Relaxed structures: RbEuS2

In RbEuS2, a fraction x of the S atoms was replaced by Se. Every composition used one cell of 16 atoms with 8 of these sites, and the atoms and the lattice relaxed.

RbEuS2 (R-3m), spin-polarized, relaxed in PBEsol (VASP):
{"group": "R-3m", "cell": {"a": 4.127, "c": 22.563}, "sites": [["Eu", "3b", 0, 0, 0.5], ["Rb", "3a", 0, 0, 0], ["S", "6c", 0, 0, 0.2316]]}
